Relaxed structures: GeSi3O8

In GeSi3O8, every Ge atom was replaced by C, Ti, Zr or Sn. Each began in the structure of GeSi3O8, and the atoms and the lattice relaxed within its symmetry.

GeSi3O8 (P3m1), unstable to distortion according to a learned potential, relaxed in PBEsol (VASP):
{"group": "P3m1", "cell": {"a": 5.34, "c": 8.743}, "sites": [["Ge", "1a", 0, 0, 0.9354], ["O", "1a", 0, 0, 0.7394], ["O", "1c", "2/3", "1/3", 0.2539], ["O", "3d", 0.3334, 0.1667, 0.4966], ["O", "3d", 0.3428, 0.1714, 0.0062], ["Si", "1a", 0, 0, 0.555], ["Si", "1c", "2/3", "1/3", 0.0698], ["Si", "1c", "2/3", "1/3", 0.4381]]}

TiSi3O8 (P3m1), unstable to distortion according to a learned potential, relaxed in PBEsol (VASP):
{"group": "P3m1", "cell": {"a": 5.381, "c": 8.979}, "sites": [["O", "1a", 0, 0, 0.7297], ["O", "1c", "2/3", "1/3", 0.2578], ["O", "3d", 0.3333, 0.1666, 0.4926], ["O", "3d", 0.3462, 0.1731, 0.0125], ["Si", "1a", 0, 0, 0.5489], ["Si", "1c", "2/3", "1/3", 0.079], ["Si", "1c", "2/3", "1/3", 0.4377], ["Ti", "1a", 0, 0, 0.9315]]}

ZrSi3O8 (P3m1), unstable to distortion according to a learned potential, relaxed in PBEsol (VASP):
{"group": "P3m1", "cell": {"a": 5.444, "c": 9.327}, "sites": [["O", "1a", 0, 0, 0.7138], ["O", "1c", "2/3", "1/3", 0.2623], ["O", "3d", 0.3336, 0.1668, 0.4871], ["O", "3d", 0.3531, 0.1766, 0.0238], ["Si", "1a", 0, 0, 0.5399], ["Si", "1c", "2/3", "1/3", 0.0901], ["Si", "1c", "2/3", "1/3", 0.4354], ["Zr", "1a", 0, 0, 0.9259]]}

ZrSi3O8 (P3m1), held on the lattice of GeSi3O8, relaxed in PBEsol (VASP):
{"group": "P3m1", "cell": {"a": 5.34, "c": 8.743}, "sites": [["O", "1a", 0, 0, 0.7118], ["O", "1c", "2/3", "1/3", 0.264], ["O", "3d", 0.3338, 0.1669, 0.4877], ["O", "3d", 0.3523, 0.1761, 0.0246], ["Si", "1a", 0, 0, 0.5329], ["Si", "1c", "2/3", "1/3", 0.0874], ["Si", "1c", "2/3", "1/3", 0.4413], ["Zr", "1a", 0, 0, 0.9257]]}
